Relaxed structures: Mg14AlBi

One point defect at a time was put into Mg14AlBi: Mg vacancy (next to 2 Al and 10 Mg); Mg vacancy (next to 1 Al, 1 Bi and 10 Mg); Al interstitial. The perfect cell has 32 atoms. Its lattice was held, and the atoms relaxed.

Mg14AlBi (P-6m2), relaxed in PBE (VASP):
{"group": "P-6m2", "cell": {"a": 6.433, "c": 10.221}, "sites": [["Al", "1a", 0, 0, 0], ["Bi", "1b", 0, 0, 0.5], ["Mg", "2i", "2/3", "1/3", 0.2498], ["Mg", "3j", 0.5018, 0.0036, 0], ["Mg", "3k", 0.0001, 0.5001, 0.5], ["Mg", "6n", 0.1682, 0.3364, 0.2406]]}

A neutral Mg vacancy (next to 2 Al and 10 Mg) in Mg14AlBi (P-6m2), 32-atom cell, relaxed in PBE (VASP):
{"group": "Amm2", "cell": {"a": 20.443, "b": 6.433, "c": 11.143}, "sites": [["Al", "2a", 0, 0, 0.002], ["Al", "2b", 0.5, 0, 0.0017], ["Bi", "4c", 0.2435, 0, 0.0007], ["Mg", "2b", 0.5, 0, 0.4995], ["Mg", "4c", 0.1206, 0, 0.829], ["Mg", "4c", 0.1249, 0, 0.3294], ["Mg", "4c", 0.246, 0, 0.4998], ["Mg", "4c", 0.374, 0, 0.3344], ["Mg", "4c", 0.3783, 0, 0.834], ["Mg", "4d", 0, 0.2445, 0.2647], ["Mg", "4e", 0.5, 0.2476, 0.2517], ["Mg", "8f", 0.1124, 0.2413, 0.578], ["Mg", "8f", 0.2491, 0.2498, 0.7485], ["Mg", "8f", 0.3781, 0.2488, 0.5845]]}

A neutral Mg vacancy (next to 1 Al, 1 Bi and 10 Mg) in Mg14AlBi (P-6m2), 32-atom cell, relaxed in PBE (VASP):
31
Lattice="6.4332 0 0 -3.2166 5.5713 0 0 0 20.4426" pbc="T T T"
Mg 1.584 2.8 0.016
Mg 3.1 0.024 0.108
Mg 4.746 2.874 0.108
Mg 0.034 1.836 2.453
Mg 1.644 4.624 2.453
Mg 3.241 1.843 2.565
Bi -3.125 5.518 5.023
Mg -1.559 2.767 5.053
Mg 1.646 2.764 5.084
Mg 0.041 5.538 5.053
Mg 3.255 1.835 7.641
Mg 0.04 1.839 7.715
Mg -1.551 4.61 7.718
Mg 1.644 4.617 7.715
Mg 3.243 0.005 10.2
Mg 1.65 2.762 10.196
Mg 4.834 2.761 10.2
Al -3.187 5.554 10.183
Mg 0.007 1.865 12.676
Mg -1.59 4.632 12.675
Mg 1.605 4.632 12.676
Mg 3.223 1.854 12.778
Mg 3.188 0.017 15.359
Bi 6.407 0.015 15.367
Mg 1.583 2.801 15.351
Mg 4.795 2.802 15.359
Mg -0.069 1.912 18.024
Mg 3.17 1.884 17.953
Mg -1.655 4.67 18.038
Mg 1.527 4.675 18.024
Al 6.365 0.039 20.419

A neutral Al interstitial in Mg14AlBi (P-6m2), 32-atom cell, relaxed in PBE (VASP):
33
Lattice="6.4332 0 0 -3.2166 5.5713 0 0 0 20.4426" pbc="T T T"
Mg 0.191 5.551 0.085
Al 3.09 4.612 1.037
Mg -0.053 1.627 2.432
Mg 3.176 1.881 2.583
Mg -1.462 4.53 2.887
Mg 1.352 4.47 2.986
Mg 4.812 2.627 5.225
Mg 1.579 2.603 5.264
Mg -0.041 5.51 5.381
Bi 3.184 5.465 5.379
Mg 3.207 1.833 7.765
Mg -0.019 1.849 7.85
Mg -1.61 4.582 7.864
Mg 1.573 4.581 7.863
Al -0.005 0.01 10.232
Mg 3.213 0.034 10.224
Mg 1.628 2.774 10.231
Mg 4.8 2.776 10.232
Mg 0.006 1.948 12.607
Mg -1.578 4.694 12.599
Mg 1.592 4.694 12.597
Mg 3.228 1.905 12.689
Bi 0.035 0.122 15.099
Mg -1.621 2.929 15.143
Mg 1.687 2.911 15.122
Mg 3.243 0.118 15.206
Mg 0.053 2.245 17.512
Mg 1.619 4.739 17.697
Mg 3.324 1.967 17.768
Mg -1.534 4.841 17.803
Al -0.131 0.58 19.574
Mg 1.596 2.664 20.267
Mg -1.536 2.901 20.322
